Relaxed structures: MgTa2N4

In MgTa2N4, one N atom in 24 (next to 2 Mg and 2 Ta) was replaced by C, O or S. All runs used one cell of 42 atoms, in which the atoms and the lattice relaxed.

MgTa2N4 (Cmcm), relaxed in r2SCAN:
{"group": "Cmcm", "cell": {"a": 3.017, "b": 9.893, "c": 10.419}, "sites": [["Mg", "4c", 0, 0.1127, 0.25], ["N", "4a", 0, 0, 0], ["N", "4c", 0, 0.4582, 0.25], ["N", "8f", 0, 0.2631, 0.6142], ["Ta", "8f", 0, 0.3682, 0.0811]]}

MgTa2N4 (Cmcm), relaxed in PBEsol:
{"group": "Cmcm", "cell": {"a": 3.01, "b": 9.848, "c": 10.374}, "sites": [["Mg", "4c", 0, 0.1132, 0.25], ["N", "4a", 0, 0, 0], ["N", "4c", 0, 0.458, 0.25], ["N", "8f", 0, 0.2643, 0.6145], ["Ta", "8f", 0, 0.3681, 0.0803]]}

MgTa2N4 (Cmcm), relaxed in HSE06:
{"group": "Cmcm", "cell": {"a": 3.013, "b": 9.876, "c": 10.394}, "sites": [["Mg", "4c", 0, 0.1117, 0.25], ["N", "4a", 0, 0, 0], ["N", "4c", 0, 0.4576, 0.25], ["N", "8f", 0, 0.2629, 0.6138], ["Ta", "8f", 0, 0.3678, 0.0809]]}

C substituting for N (next to 2 Mg and 2 Ta) in MgTa2N4 (Cmcm), 1 in 24, spin-polarized, relaxed in r2SCAN:
{"group": "Amm2", "cell": {"a": 10.492, "b": 9.037, "c": 9.916}, "sites": [["C", "2b", 0.5, 0, 0.8815], ["Mg", "2a", 0, 0, 0.4471], ["Mg", "2b", 0.5, 0, 0.2145], ["Mg", "4d", 0, 0.1665, 0.947], ["Mg", "4e", 0.5, 0.1675, 0.7135], ["N", "2a", 0, 0, 0.7907], ["N", "4c", 0.1321, 0, 0.0729], ["N", "4c", 0.2496, 0, 0.3331], ["N", "4c", 0.3635, 0, 0.594], ["N", "4d", 0, 0.1671, 0.2933], ["N", "4e", 0.5, 0.169, 0.3733], ["N", "8f", 0.1354, 0.1668, 0.5705], ["N", "8f", 0.2469, 0.1667, 0.8344], ["N", "8f", 0.3619, 0.1681, 0.0971], ["Ta", "4c", 0.1677, 0, 0.7004], ["Ta", "4c", 0.3224, 0, 0.9679], ["Ta", "8f", 0.1675, 0.1671, 0.2031], ["Ta", "8f", 0.3314, 0.1671, 0.4637]]}

C substituting for N (next to 2 Mg and 2 Ta) in MgTa2N4 (Cmcm), 1 in 24, spin-polarized, relaxed in PBEsol:
{"group": "Amm2", "cell": {"a": 10.441, "b": 9.019, "c": 9.868}, "sites": [["C", "2b", 0.5, 0, 0.8821], ["Mg", "2a", 0, 0, 0.447], ["Mg", "2b", 0.5, 0, 0.2141], ["Mg", "4d", 0, 0.1665, 0.9473], ["Mg", "4e", 0.5, 0.1677, 0.7141], ["N", "2a", 0, 0, 0.79], ["N", "4c", 0.1313, 0, 0.0716], ["N", "4c", 0.2496, 0, 0.333], ["N", "4c", 0.3636, 0, 0.5957], ["N", "4d", 0, 0.1672, 0.2928], ["N", "4e", 0.5, 0.1686, 0.374], ["N", "8f", 0.1353, 0.1669, 0.569], ["N", "8f", 0.2469, 0.1666, 0.8344], ["N", "8f", 0.3622, 0.168, 0.0985], ["Ta", "4c", 0.1687, 0, 0.7001], ["Ta", "4c", 0.3221, 0, 0.9674], ["Ta", "8f", 0.1685, 0.1669, 0.2027], ["Ta", "8f", 0.3306, 0.1671, 0.4642]]}

C substituting for N (next to 2 Mg and 2 Ta) in MgTa2N4 (Cmcm), 1 in 24, spin-polarized, relaxed in HSE06:
{"group": "Amm2", "cell": {"a": 10.47, "b": 9.024, "c": 9.899}, "sites": [["C", "2b", 0.5, 0, 0.8822], ["Mg", "2a", 0, 0, 0.4462], ["Mg", "2b", 0.5, 0, 0.2153], ["Mg", "4d", 0, 0.1666, 0.9459], ["Mg", "4e", 0.5, 0.1674, 0.7142], ["N", "2a", 0, 0, 0.7901], ["N", "4c", 0.1324, 0, 0.0732], ["N", "4c", 0.2496, 0, 0.3331], ["N", "4c", 0.3632, 0, 0.5938], ["N", "4d", 0, 0.167, 0.2927], ["N", "4e", 0.5, 0.1692, 0.374], ["N", "8f", 0.1358, 0.1668, 0.5707], ["N", "8f", 0.2468, 0.1668, 0.8345], ["N", "8f", 0.3614, 0.1681, 0.0969], ["Ta", "4c", 0.1679, 0, 0.7001], ["Ta", "4c", 0.3219, 0, 0.9684], ["Ta", "8f", 0.1676, 0.1672, 0.2028], ["Ta", "8f", 0.3313, 0.1671, 0.464]]}

O substituting for N (next to 2 Mg and 2 Ta) in MgTa2N4 (Cmcm), 1 in 24, relaxed in r2SCAN:
{"group": "Amm2", "cell": {"a": 10.355, "b": 9.038, "c": 9.904}, "sites": [["Mg", "2a", 0, 0, 0.4475], ["Mg", "2b", 0.5, 0, 0.219], ["Mg", "4d", 0, 0.1673, 0.9476], ["Mg", "4e", 0.5, 0.1643, 0.7209], ["N", "2a", 0, 0, 0.7911], ["N", "4c", 0.1384, 0, 0.0651], ["N", "4c", 0.2506, 0, 0.3339], ["N", "4c", 0.3657, 0, 0.5986], ["N", "4d", 0, 0.1655, 0.29], ["N", "4e", 0.5, 0.1683, 0.375], ["N", "8f", 0.1353, 0.1673, 0.5686], ["N", "8f", 0.2517, 0.1671, 0.8322], ["N", "8f", 0.366, 0.1653, 0.0972], ["O", "2b", 0.5, 0, 0.8715], ["Ta", "4c", 0.1701, 0, 0.7011], ["Ta", "4c", 0.3194, 0, 0.9715], ["Ta", "8f", 0.171, 0.1687, 0.2039], ["Ta", "8f", 0.3304, 0.166, 0.4641]]}

O substituting for N (next to 2 Mg and 2 Ta) in MgTa2N4 (Cmcm), 1 in 24, relaxed in PBEsol:
{"group": "Amm2", "cell": {"a": 10.311, "b": 9.016, "c": 9.863}, "sites": [["Mg", "2a", 0, 0, 0.4475], ["Mg", "2b", 0.5, 0, 0.2194], ["Mg", "4d", 0, 0.1674, 0.9478], ["Mg", "4e", 0.5, 0.165, 0.7202], ["N", "2a", 0, 0, 0.7909], ["N", "4c", 0.1378, 0, 0.0644], ["N", "4c", 0.2505, 0, 0.3338], ["N", "4c", 0.3661, 0, 0.5997], ["N", "4d", 0, 0.1656, 0.2894], ["N", "4e", 0.5, 0.1684, 0.3756], ["N", "8f", 0.1349, 0.1673, 0.5675], ["N", "8f", 0.252, 0.1668, 0.8322], ["N", "8f", 0.3666, 0.1654, 0.0984], ["O", "2b", 0.5, 0, 0.8725], ["Ta", "4c", 0.1708, 0, 0.701], ["Ta", "4c", 0.3195, 0, 0.9708], ["Ta", "8f", 0.1718, 0.1684, 0.2036], ["Ta", "8f", 0.3295, 0.1661, 0.4644]]}

O substituting for N (next to 2 Mg and 2 Ta) in MgTa2N4 (Cmcm), 1 in 24, relaxed in HSE06:
{"group": "Amm2", "cell": {"a": 10.332, "b": 9.026, "c": 9.882}, "sites": [["Mg", "2a", 0, 0, 0.4466], ["Mg", "2b", 0.5, 0, 0.2201], ["Mg", "4d", 0, 0.1673, 0.9466], ["Mg", "4e", 0.5, 0.1644, 0.7215], ["N", "2a", 0, 0, 0.7905], ["N", "4c", 0.1387, 0, 0.0653], ["N", "4c", 0.2506, 0, 0.3339], ["N", "4c", 0.3654, 0, 0.5986], ["N", "4d", 0, 0.1655, 0.2893], ["N", "4e", 0.5, 0.1685, 0.3757], ["N", "8f", 0.1358, 0.1673, 0.5687], ["N", "8f", 0.2516, 0.1671, 0.8322], ["N", "8f", 0.3656, 0.1652, 0.0972], ["O", "2b", 0.5, 0, 0.8721], ["Ta", "4c", 0.1703, 0, 0.7008], ["Ta", "4c", 0.3193, 0, 0.9716], ["Ta", "8f", 0.1711, 0.1687, 0.2036], ["Ta", "8f", 0.3302, 0.166, 0.4644]]}

S substituting for N (next to 2 Mg and 2 Ta) in MgTa2N4 (Cmcm), 1 in 24, relaxed in r2SCAN:
{"group": "Amm2", "cell": {"a": 10.567, "b": 9.058, "c": 9.983}, "sites": [["Mg", "2a", 0, 0, 0.4509], ["Mg", "2b", 0.5, 0, 0.2116], ["Mg", "4d", 0, 0.1679, 0.9486], ["Mg", "4e", 0.5, 0.1896, 0.6992], ["N", "2a", 0, 0, 0.79], ["N", "4c", 0.13, 0, 0.0711], ["N", "4c", 0.249, 0, 0.3338], ["N", "4c", 0.3597, 0, 0.5919], ["N", "4d", 0, 0.1644, 0.2941], ["N", "4e", 0.5, 0.1644, 0.3767], ["N", "8f", 0.1337, 0.1678, 0.5718], ["N", "8f", 0.2421, 0.1683, 0.836], ["N", "8f", 0.3607, 0.1656, 0.0976], ["S", "2b", 0.5, 0, 0.8594], ["Ta", "4c", 0.1672, 0, 0.7006], ["Ta", "4c", 0.299, 0, 0.9788], ["Ta", "8f", 0.1672, 0.1713, 0.2085], ["Ta", "8f", 0.33, 0.1649, 0.4607]]}

S substituting for N (next to 2 Mg and 2 Ta) in MgTa2N4 (Cmcm), 1 in 24, relaxed in PBEsol:
{"group": "Amm2", "cell": {"a": 10.518, "b": 9.034, "c": 9.936}, "sites": [["Mg", "2a", 0, 0, 0.4509], ["Mg", "2b", 0.5, 0, 0.2117], ["Mg", "4d", 0, 0.1681, 0.9486], ["Mg", "4e", 0.5, 0.1883, 0.6989], ["N", "2a", 0, 0, 0.7895], ["N", "4c", 0.1285, 0, 0.0707], ["N", "4c", 0.2489, 0, 0.3338], ["N", "4c", 0.3603, 0, 0.5939], ["N", "4d", 0, 0.1645, 0.2934], ["N", "4e", 0.5, 0.165, 0.3778], ["N", "8f", 0.1337, 0.1679, 0.5702], ["N", "8f", 0.2427, 0.1678, 0.8358], ["N", "8f", 0.3606, 0.1654, 0.0988], ["S", "2b", 0.5, 0, 0.8615], ["Ta", "4c", 0.1681, 0, 0.7001], ["Ta", "4c", 0.2983, 0, 0.9779], ["Ta", "8f", 0.1682, 0.1708, 0.2079], ["Ta", "8f", 0.329, 0.1652, 0.4614]]}

S substituting for N (next to 2 Mg and 2 Ta) in MgTa2N4 (Cmcm), 1 in 24, relaxed in HSE06:
{"group": "Amm2", "cell": {"a": 10.538, "b": 9.048, "c": 9.962}, "sites": [["Mg", "2a", 0, 0, 0.4502], ["Mg", "2b", 0.5, 0, 0.213], ["Mg", "4d", 0, 0.1681, 0.9474], ["Mg", "4e", 0.5, 0.1903, 0.7], ["N", "2a", 0, 0, 0.7892], ["N", "4c", 0.1303, 0, 0.0715], ["N", "4c", 0.2491, 0, 0.3339], ["N", "4c", 0.3592, 0, 0.5919], ["N", "4d", 0, 0.1642, 0.2933], ["N", "4e", 0.5, 0.1645, 0.3778], ["N", "8f", 0.1341, 0.1679, 0.5718], ["N", "8f", 0.2421, 0.1683, 0.836], ["N", "8f", 0.3603, 0.1654, 0.0976], ["S", "2b", 0.5, 0, 0.8592], ["Ta", "4c", 0.1676, 0, 0.7003], ["Ta", "4c", 0.299, 0, 0.979], ["Ta", "8f", 0.1672, 0.1714, 0.2081], ["Ta", "8f", 0.3296, 0.1649, 0.4611]]}
